Relaxed structures: Rb2AuF

In Rb2AuF, every Rb atom was replaced by Na, K or Cs. Each began in the structure of Rb2AuF, and the atoms and the lattice relaxed within its symmetry.

Rb2AuF (R-3m), relaxed in WC (GPAW):
{"group": "R-3m", "cell": {"a": 4.194, "c": 23.025}, "sites": [["Au", "3a", 0, 0, 0], ["F", "3b", 0, 0, 0.5], ["Rb", "6c", 0, 0, 0.2334]]}

Rb2AuF (R-3m), relaxed in SCAN (VASP):
{"group": "R-3m", "cell": {"a": 4.268, "c": 22.692}, "sites": [["Au", "3a", 0, 0, 0], ["F", "3b", 0, 0, 0.5], ["Rb", "6c", 0, 0, 0.2324]]}

Rb2AuF (R-3m), relaxed in r2SCAN-L (VASP):
{"group": "R-3m", "cell": {"a": 4.3, "c": 22.745}, "sites": [["Au", "3a", 0, 0, 0], ["F", "3b", 0, 0, 0.5], ["Rb", "6c", 0, 0, 0.2319]]}

Rb2AuF (R-3m), relaxed in vdW-DF2 (SIESTA):
{"group": "R-3m", "cell": {"a": 4.421, "c": 23.006}, "sites": [["Au", "3a", 0, 0, 0], ["F", "3b", 0, 0, 0.5], ["Rb", "6c", 0, 0, 0.2319]]}

Na2AuF (R-3m), relaxed in PBEsol (our DFT code):
{"group": "R-3m", "cell": {"a": 3.101, "c": 22.902}, "sites": [["Au", "3a", 0, 0, 0], ["F", "3b", 0, 0, 0.5], ["Na", "6c", 0, 0, 0.228]]}

Na2AuF (R-3m), relaxed in r2SCAN-L (VASP):
{"group": "R-3m", "cell": {"a": 3.164, "c": 22.584}, "sites": [["Au", "3a", 0, 0, 0], ["F", "3b", 0, 0, 0.5], ["Na", "6c", 0, 0, 0.2271]]}

Na2AuF (R-3m), relaxed in HSE06 (our DFT code):
{"group": "R-3m", "cell": {"a": 3.096, "c": 23.498}, "sites": [["Au", "3a", 0, 0, 0], ["F", "3b", 0, 0, 0.5], ["Na", "6c", 0, 0, 0.2268]]}

Na2AuF (R-3m), relaxed in vdW-DF2 (SIESTA) (doubtful: it relaxed to a cell whose proportions differ from the given one's by over 8%):
{"group": "R-3m", "cell": {"a": 3.41, "c": 21.962}, "sites": [["Au", "3a", 0, 0, 0], ["F", "3b", 0, 0, 0.5], ["Na", "6c", 0, 0, 0.2284]]}

K2AuF (R-3m), unstable to distortion according to a learned potential, relaxed in PBEsol (our DFT code):
{"group": "R-3m", "cell": {"a": 3.971, "c": 22.291}, "sites": [["Au", "3a", 0, 0, 0], ["F", "3b", 0, 0, 0.5], ["K", "6c", 0, 0, 0.2323]]}

K2AuF (R-3m), unstable to distortion according to a learned potential, relaxed in r2SCAN-L (VASP):
{"group": "R-3m", "cell": {"a": 4.073, "c": 21.97}, "sites": [["Au", "3a", 0, 0, 0], ["F", "3b", 0, 0, 0.5], ["K", "6c", 0, 0, 0.2314]]}

K2AuF (R-3m), unstable to distortion according to a learned potential, relaxed in HSE06 (our DFT code):
{"group": "R-3m", "cell": {"a": 4.115, "c": 22.445}, "sites": [["Au", "3a", 0, 0, 0], ["F", "3b", 0, 0, 0.5], ["K", "6c", 0, 0, 0.2318]]}

K2AuF (R-3m), unstable to distortion according to a learned potential, relaxed in vdW-DF2 (SIESTA):
{"group": "R-3m", "cell": {"a": 4.206, "c": 22.178}, "sites": [["Au", "3a", 0, 0, 0], ["F", "3b", 0, 0, 0.5], ["K", "6c", 0, 0, 0.2309]]}

Cs2AuF (R-3m), relaxed in PBEsol (our DFT code):
{"group": "R-3m", "cell": {"a": 4.449, "c": 23.745}, "sites": [["Au", "3a", 0, 0, 0], ["Cs", "6c", 0, 0, 0.2344], ["F", "3b", 0, 0, 0.5]]}

Cs2AuF (R-3m), relaxed in WC (GPAW):
{"group": "R-3m", "cell": {"a": 4.435, "c": 23.814}, "sites": [["Au", "3a", 0, 0, 0], ["Cs", "6c", 0, 0, 0.2344], ["F", "3b", 0, 0, 0.5]]}

Cs2AuF (R-3m), relaxed in SCAN (VASP):
{"group": "R-3m", "cell": {"a": 4.516, "c": 23.853}, "sites": [["Au", "3a", 0, 0, 0], ["Cs", "6c", 0, 0, 0.2335], ["F", "3b", 0, 0, 0.5]]}

Cs2AuF (R-3m), relaxed in r2SCAN-L (VASP):
{"group": "R-3m", "cell": {"a": 4.548, "c": 23.932}, "sites": [["Au", "3a", 0, 0, 0], ["Cs", "6c", 0, 0, 0.2327], ["F", "3b", 0, 0, 0.5]]}

Cs2AuF (R-3m), relaxed in HSE06 (our DFT code):
{"group": "R-3m", "cell": {"a": 4.621, "c": 24.276}, "sites": [["Au", "3a", 0, 0, 0], ["Cs", "6c", 0, 0, 0.2335], ["F", "3b", 0, 0, 0.5]]}

Cs2AuF (R-3m), relaxed in vdW-DF2 (SIESTA):
{"group": "R-3m", "cell": {"a": 4.61, "c": 24.33}, "sites": [["Au", "3a", 0, 0, 0], ["Cs", "6c", 0, 0, 0.2328], ["F", "3b", 0, 0, 0.5]]}

K2AuF (R-3m), held on the lattice of Rb2AuF, relaxed in r2SCAN (our DFT code):
{"group": "R-3m", "cell": {"a": 4.285, "c": 22.86}, "sites": [["Au", "3a", 0, 0, 0], ["F", "3b", 0, 0, 0.5], ["K", "6c", 0, 0, 0.2329]]}

K2AuF (R-3m), held on the lattice of Rb2AuF, relaxed in PBEsol (our DFT code):
{"group": "R-3m", "cell": {"a": 4.21, "c": 22.952}, "sites": [["Au", "3a", 0, 0, 0], ["F", "3b", 0, 0, 0.5], ["K", "6c", 0, 0, 0.2333]]}

K2AuF (R-3m), held on the lattice of Rb2AuF, relaxed in r2SCAN-L (VASP):
{"group": "R-3m", "cell": {"a": 4.3, "c": 22.744}, "sites": [["Au", "3a", 0, 0, 0], ["F", "3b", 0, 0, 0.5], ["K", "6c", 0, 0, 0.2326]]}

K2AuF (R-3m), held on the lattice of Rb2AuF, relaxed in HSE06 (our DFT code):
{"group": "R-3m", "cell": {"a": 4.359, "c": 23.262}, "sites": [["Au", "3a", 0, 0, 0], ["F", "3b", 0, 0, 0.5], ["K", "6c", 0, 0, 0.233]]}

K2AuF (R-3m), held on the lattice of Rb2AuF, relaxed in vdW-DF2 (SIESTA):
{"group": "R-3m", "cell": {"a": 4.421, "c": 23.003}, "sites": [["Au", "3a", 0, 0, 0], ["F", "3b", 0, 0, 0.5], ["K", "6c", 0, 0, 0.2324]]}
